Relaxed structures: BeZnSTe

Films of BeZnSTe with (010) faces were cut to different thicknesses. Each has the bulk's composition, and bare surfaces. Indices refer to the conventional cell of the ordered crystal (Cm). The in-plane lattice was held at the bulk's, and all atoms relaxed.

The (010) surface of BeZnSTe (Cm), 3.9 Å film, relaxed in PBEsol (GPAW):
16
Lattice="6.769 0 0 -2.1745 12.4103 0 0 0 14.9353" pbc="T T F"
Te -1.1 8.334 5.861
Te 3.131 11.793 5.906
Zn 3.528 9.404 6.74
S 3.085 2.212 6.865
S 1.133 5.118 6.869
Be 3.411 0.214 7.124
Zn -0.812 6.23 7.291
Be 0.38 9.438 7.352
Zn 0.276 0.025 7.644
Be 1.467 3.233 7.583
Be 2.324 6.419 7.811
S 1.998 8.417 8.07
S 0.046 11.323 8.067
Zn 4.616 3.199 8.195
Te 4.218 5.588 9.029
Te -0.012 2.129 9.074

The (010) surface of BeZnSTe (Cm), 5.8 Å film, relaxed in PBEsol (GPAW):
24
Lattice="6.769 0 0 -2.1745 12.4103 0 0 0 16.8705" pbc="T T F"
Te 3.112 11.707 6.166
Te -0.86 8.727 6.26
S 3.077 2.15 6.474
S 1.46 5.311 6.597
Zn -0.561 6.274 6.82
Zn 3.498 9.307 6.904
Be 3.243 0.201 7.017
Be 1.486 3.31 6.957
Te -0.089 2.303 8.435
Zn 4.133 2.843 8.435
Te 4.416 5.408 8.435
Be 2.099 6.147 8.435
S 2.065 8.327 8.435
Be 0.169 9.356 8.435
S 0.003 11.537 8.435
Zn 4.425 12.129 8.435
Be 3.243 0.201 9.854
Be 1.486 3.31 9.913
Zn 3.498 9.307 9.967
Zn -0.561 6.274 10.051
S 1.46 5.311 10.274
S 3.077 2.15 10.396
Te -0.86 8.727 10.611
Te 3.112 11.707 10.704

The (010) surface of BeZnSTe (Cm), 7.7 Å film, relaxed in PBEsol (GPAW):
32
Lattice="6.769 0 0 -2.1745 12.4103 0 0 0 18.8058" pbc="T T F"
Te 3.165 11.726 6.089
Te -0.885 8.728 6.169
S 3.108 2.16 6.517
S 1.397 5.335 6.643
Zn -0.622 6.308 6.888
Be 1.538 3.349 7.048
Zn 3.526 9.352 6.965
Be 3.371 0.231 7.103
Zn -2.111 12.204 8.185
Be 0.186 9.385 8.279
Zn 4.229 2.853 8.404
Be 2.041 6.188 8.435
S 2.049 8.345 8.42
Te 0.019 2.358 8.546
Te 4.358 5.415 8.472
S 0.146 11.55 8.5
S 1.233 5.344 10.306
Te -1.068 8.564 10.259
Te 3.27 11.621 10.334
S 3.136 2.14 10.386
Zn 3.142 9.058 10.402
Be 0.954 12.393 10.37
Be 1.274 3.179 10.526
Zn -1.023 5.999 10.62
Be 2.283 6.437 11.702
Zn 4.614 3.147 11.841
Be 0.45 9.554 11.758
Zn 0.465 0.103 11.918
S 0.31 11.54 12.162
S 2.021 8.365 12.289
Te 0.203 2.523 12.637
Te 4.252 5.52 12.717

The (010) surface of BeZnSTe (Cm), 9.7 Å film, relaxed in PBEsol (GPAW):
40
Lattice="6.769 0 0 -2.1745 12.4103 0 0 0 20.741" pbc="T T F"
Te 3.126 11.711 6.114
Te -0.847 8.79 6.232
S 3.127 2.165 6.528
S 1.467 5.364 6.68
Zn -0.543 6.351 6.833
Be 1.559 3.364 7.01
Zn 3.539 9.354 6.995
Be 3.346 0.24 7.134
Zn 4.603 12.202 8.228
Te 0 2.363 8.442
Zn 4.226 2.874 8.435
Te 4.419 5.437 8.366
Be 0.209 9.415 8.363
Be 2.112 6.198 8.497
S 2.072 8.344 8.455
S 0.102 11.57 8.535
S 3.103 2.136 10.371
Be 1.26 3.185 10.371
S 1.371 5.344 10.371
Zn -0.84 6.052 10.371
Te -0.971 8.639 10.371
Zn 3.202 9.052 10.371
Te 3.209 11.623 10.371
Be 0.869 12.408 10.371
Be 2.112 6.198 12.244
S 0.102 11.57 12.206
Te 0 2.363 12.299
Zn 4.226 2.874 12.306
S 2.072 8.344 12.286
Te 4.419 5.437 12.375
Be 0.209 9.415 12.378
Zn 4.603 12.202 12.513
Be 3.346 0.24 13.607
Be 1.559 3.364 13.731
Zn 3.539 9.354 13.746
Zn -0.543 6.351 13.908
S 1.467 5.364 14.061
S 3.127 2.165 14.213
Te -0.847 8.79 14.51
Te 3.126 11.711 14.627
